Relaxed structures: Hf3Au

In Hf3Au, every Hf atom was replaced by Zr or Ta. Each began in the structure of Hf3Au, and the atoms and the lattice relaxed within its symmetry.

Hf3Au (Pm-3n), relaxed in rMS-RPBEl (VASP):
{"group": "Pm-3n", "cell": {"a": 5.419}, "sites": [["Au", "2a", 0, 0, 0], ["Hf", "6c", 0, 0.5, 0.25]]}

Zr3Au (Pm-3n), relaxed in rMS-RPBEl (VASP):
{"group": "Pm-3n", "cell": {"a": 5.502}, "sites": [["Au", "2a", 0, 0, 0], ["Zr", "6c", 0, 0.5, 0.25]]}

Ta3Au (Pm-3n), relaxed in rMS-RPBEl (VASP):
{"group": "Pm-3n", "cell": {"a": 5.192}, "sites": [["Au", "2a", 0, 0, 0], ["Ta", "6c", 0, 0.5, 0.25]]}

Ta3Au (Pm-3n), held on the lattice of Hf3Au, relaxed in r2SCAN (our DFT code):
{"group": "Pm-3n", "cell": {"a": 5.44}, "sites": [["Au", "2a", 0, 0, 0], ["Ta", "6c", 0, 0.5, 0.25]]}

Ta3Au (Pm-3n), held on the lattice of Hf3Au, relaxed in PBEsol (our DFT code):
{"group": "Pm-3n", "cell": {"a": 5.395}, "sites": [["Au", "2a", 0, 0, 0], ["Ta", "6c", 0, 0.5, 0.25]]}

Ta3Au (Pm-3n), held on the lattice of Hf3Au, relaxed in rMS-RPBEl (VASP):
{"group": "Pm-3n", "cell": {"a": 5.419}, "sites": [["Au", "2a", 0, 0, 0], ["Ta", "6c", 0, 0.5, 0.25]]}

Ta3Au (Pm-3n), held on the lattice of Hf3Au, relaxed in HSE06 (our DFT code):
{"group": "Pm-3n", "cell": {"a": 5.465}, "sites": [["Au", "2a", 0, 0, 0], ["Ta", "6c", 0, 0.5, 0.25]]}
